Relaxed structures: Mg2ZnO3

In Mg2ZnO3, every Zn atom was replaced by Cd or Hg. Each began in the structure of Mg2ZnO3, and the atoms and the lattice relaxed within its symmetry.

Mg2ZnO3 (I4/mmm), relaxed in PBEsol (VASP):
{"group": "I4/mmm", "cell": {"a": 2.996, "c": 12.676}, "sites": [["Mg", "4e", 0, 0, 0.3345], ["O", "2b", 0, 0, 0.5], ["O", "4e", 0, 0, 0.1682], ["Zn", "2a", 0, 0, 0]]}

Mg2ZnO3 (I4/mmm), relaxed in PBEsol0 (VASP):
{"group": "I4/mmm", "cell": {"a": 2.97, "c": 12.578}, "sites": [["Mg", "4e", 0, 0, 0.3341], ["O", "2b", 0, 0, 0.5], ["O", "4e", 0, 0, 0.1681], ["Zn", "2a", 0, 0, 0]]}

Mg2CdO3 (I4/mmm), relaxed in PBEsol (VASP):
{"group": "I4/mmm", "cell": {"a": 3.146, "c": 13.197}, "sites": [["Cd", "2a", 0, 0, 0], ["Mg", "4e", 0, 0, 0.3303], ["O", "2b", 0, 0, 0.5], ["O", "4e", 0, 0, 0.1748]]}

Mg2CdO3 (I4/mmm), relaxed in r2SCAN (VASP):
{"group": "I4/mmm", "cell": {"a": 3.146, "c": 13.197}, "sites": [["Cd", "2a", 0, 0, 0], ["Mg", "4e", 0, 0, 0.3297], ["O", "2b", 0, 0, 0.5], ["O", "4e", 0, 0, 0.1751]]}

Mg2CdO3 (I4/mmm), relaxed in PBEsol0 (VASP):
{"group": "I4/mmm", "cell": {"a": 3.12, "c": 13.095}, "sites": [["Cd", "2a", 0, 0, 0], ["Mg", "4e", 0, 0, 0.3299], ["O", "2b", 0, 0, 0.5], ["O", "4e", 0, 0, 0.1746]]}

Mg2HgO3 (I4/mmm), unstable to distortion according to a learned potential, relaxed in r2SCAN (VASP):
{"group": "I4/mmm", "cell": {"a": 3.194, "c": 13.568}, "sites": [["Hg", "2a", 0, 0, 0], ["Mg", "4e", 0, 0, 0.3279], ["O", "2b", 0, 0, 0.5], ["O", "4e", 0, 0, 0.1782]]}

Mg2CdO3 (I4/mmm), held on the lattice of Mg2ZnO3, relaxed in PBEsol (VASP):
{"group": "I4/mmm", "cell": {"a": 2.996, "c": 12.676}, "sites": [["Cd", "2a", 0, 0, 0], ["Mg", "4e", 0, 0, 0.3313], ["O", "2b", 0, 0, 0.5], ["O", "4e", 0, 0, 0.1752]]}

Mg2CdO3 (I4/mmm), held on the lattice of Mg2ZnO3, relaxed in r2SCAN (VASP):
{"group": "I4/mmm", "cell": {"a": 2.989, "c": 12.659}, "sites": [["Cd", "2a", 0, 0, 0], ["Mg", "4e", 0, 0, 0.3309], ["O", "2b", 0, 0, 0.5], ["O", "4e", 0, 0, 0.1754]]}
